Computed properties of Zr3Pd2Pt2As4 (Fmm2)

Zr3Pd2Pt2As4 was built from Zr3Pt4Sb4 (I-42m) by replacing Sb by As, then replacing 50% of the Pt by Pd in an ordered pattern.

Our DFT code relaxed the cell in HSE06, with our DFT code's soft PAW datasets, plane waves to 420 eV, Gaussian smearing of 0.02 eV. That geometry also served for GLLB-SC (GPAW). A copy was also relaxed with r2SCAN (our DFT code) and the machine-learned potential PET-MAD-S 1.6.

Computing times, on virtual CPUs of a shared AMD EPYC server
Method | k-points | One run
HSE06 (our DFT code) | 5×5×5 | 2.4 min on 6 CPUs
HSE06 (VASP) | 3×3×3 | not given
r2SCAN (our DFT code) | 5×5×5 | 2.3 min on 1 CPU
GLLB-SC (GPAW) | 5×5×5 | not given
TASK (VASP) | 5×5×5 | not given
HISS (our DFT code) | 3×3×3 | 1.7 min on 2 CPUs
PET-MAD-S 1.6 | n/a | under 1 s on 1 CPU
One run is the wall time to compute the 11-atom cell from scratch, at fixed geometry with those k-points, plus any analysis of its bands, orbitals and charges, which differs between methods. Semilocal runs correct the energies, forces and stresses of HSE06 (VASP) for a coarse k-mesh, and a single run's time leaves them out.

Spin-orbit coupling is left out of the properties listed below, though the crystal holds Pt.

The crystal is orthorhombic (Fmm2). Its primitive cell in POSCAR format:
Zr3Pd2Pt2As4
1.0
-3.05 3.05 5.9923
3.05 -3.05 5.9923
3.0577 3.0577 -5.9923
Zr As Pd Pt
3 4 2 2
Direct
0.0025 0.0025 0
0.2486 0.7486 0.5
0.7486 0.2486 0.5
0.0007 0.5007 0.5
0.5007 0.0007 0.5
0.2568 0.2568 0
0.7451 0.7451 0
0.8755 0.3767 0
0.3767 0.8755 0
0.6283 0.6283 0.5117
0.1166 0.1166 0.4883

Band gap (eV): HSE06 gives 1.15, r2SCAN gives 0.94, GLLB-SC gives 1.03
Formation energy (eV/atom): HSE06 gives −0.980, r2SCAN gives −0.883, PET-MAD-S 1.6 gives −0.862
Volume per atom (Å³): HSE06 gives 20.32, r2SCAN gives 20.56, PET-MAD-S 1.6 gives 20.13
Harmonic-mean electron mass (m_e): r2SCAN gives 0.401
Harmonic-mean hole mass (m_e): r2SCAN gives 0.35

In HSE06 the gap is indirect.

At 0 K, PET-MAD-S 1.6 finds it unstable, with imaginary vibration at the zone centre (down to 53i cm⁻¹).